Computed properties of In2Ga2Al3P7 (I-4m2)

The starting structure is that of AlP (F-43m), with 2/7 of the Al replaced by In and 2/7 of the Al replaced by Ga in one ordered arrangement.

Method
VASP relaxed the cell in PBEsol, with PBE PAW potentials (Al, P, Ga_d, In_d), a 450 eV cutoff, Gaussian smearing of 0.02 eV. That geometry also served for r2SCAN (VASP). A copy was also relaxed with the machine-learned potential SevenNet-l3i5.

Computing times, on virtual CPUs of a shared server
Method | k-points | One run
PBEsol (VASP) | 6×6×6 | 3 min on 2 CPUs
r2SCAN (VASP) | 6×6×6 | 5.4 min on 4 CPUs
SevenNet-l3i5 | n/a | 1.2 s on 1 CPU
One run is the wall time to compute the 14-atom cell from scratch, at fixed geometry with those k-points, plus any analysis of its bands, orbitals and charges, which differs between methods.

The formation energy's elemental references include orthorhombic P.

Properties
Property | Method and value
Band gap (eV) | PBEsol gives 1.46, r2SCAN gives 1.88
Formation energy (eV/atom) | PBEsol gives −0.405, SevenNet-l3i5 gives −0.459
Volume per atom (Å³) | PBEsol gives 21.65, SevenNet-l3i5 gives 22.37
Bulk modulus (GPa) | SevenNet-l3i5 gives 70
Harmonic-mean hole mass (m_e) | PBEsol gives 0.26, r2SCAN gives 0.29

In PBEsol the valence edge is mainly P p.

Stability
At 0 K, SevenNet-l3i5 finds no imaginary vibration in a supercell of 56 atoms.

Structure
{"space_group": "I-4m2 (No. 119)", "abc_angstrom": [3.94, 3.94, 39.043], "angles": [90, 90, 90], "sites": [["Al", "4e", 0, 0, 0.3524], ["Al", "2b", 0, 0, 0.5], ["P", "2c", 0, 0.5, 0.25], ["P", "4f", 0.5, 0, 0.1818], ["P", "4f", 0, 0.5, 0.1139], ["P", "4f", 0.5, 0, 0.0338], ["Ga", "4e", 0, 0, 0.216], ["In", "4e", 0, 0, 0.0738]]}

Al has 4 P at 2.37 to 2.38 Å; In has 4 P at 2.52 Å; Ga has 4 P at 2.38 Å.